Computed properties of Ba2CuZn7 (P-4m2)

The starting structure is a calculated one from the Alexandria database (agm005841474). Relaxed with r2SCAN (VASP) in place of r2SCAN (our DFT code), this cell has proportions that differ by 2%, so its geometry is uncertain.

How was it computed?
Structure relaxed by r2SCAN in our DFT code. Relaxed separately: PBEsol (our DFT code), the machine-learned potential PET-MAD-S 1.6 and vdW-DF3-opt2 (Quantum ESPRESSO).

Computing times, on virtual CPUs of a shared AMD EPYC server
Method | k-points | One run
r2SCAN (our DFT code) | 7×7×3 | 76 s on 1 CPU
r2SCAN (VASP) | 7×7×3 | not given
PBEsol (our DFT code) | 7×7×3 | 36 s on 1 CPU
vdW-DF3-opt2 (Quantum ESPRESSO) | 7×7×3 | not given
r2SCAN+SOC (our DFT code) | 7×7×3 | 72 s on 2 CPUs
PET-MAD-S 1.6 | n/a | under 1 s on 1 CPU
One run is the wall time to compute the 10-atom cell from scratch, at fixed geometry with those k-points, plus any analysis of its bands, orbitals and charges, which differs between methods.

vdW-DF3-opt2 is a nonlocal van der Waals functional of the third generation, whose exchange and kernel were fitted together to molecular dimers. The density of states is a broadened average over interpolated bands, and can be 20% or more from the value at the Fermi level itself.

What does the calculation predict?
Property | Method and value
Formation energy (eV/atom) | r2SCAN gives −0.155, PBEsol gives −0.126, PET-MAD-S 1.6 gives −0.194, vdW-DF3-opt2 gives −0.185
Bulk modulus (GPa) | PET-MAD-S 1.6 gives 45
Density of states within 0.4 eV of E_F (states/eV per atom) | r2SCAN gives 0.55, PBEsol gives 0.62, vdW-DF3-opt2 gives 0.63

The hybrid HSE12s in our DFT code has no result, as it relaxes the crystal to another structure. The hybrid HSE06 in our DFT code has no result, as it relaxes the crystal to another structure.

What is known of its stability?
At 0 K, PET-MAD-S 1.6 finds no imaginary vibration in a supercell of 40 atoms.

Where are the atoms?
The crystal is tetragonal (P-4m2). Its primitive cell in fractional coordinates:
a, b, c = 4.462, 4.462, 10.921 Å; α, β, γ = 90°, 90°, 90°
Cu 0 0 0
Zn 0.5 0.5 0
Zn 0.5 0.5 0.5
Zn 0 0 0.5
Zn 0 0.5 0.6169
Zn 0.5 0 0.3831
Zn 0 0.5 0.8923
Zn 0.5 0 0.1077
Ba 0 0.5 0.2457
Ba 0.5 0 0.7543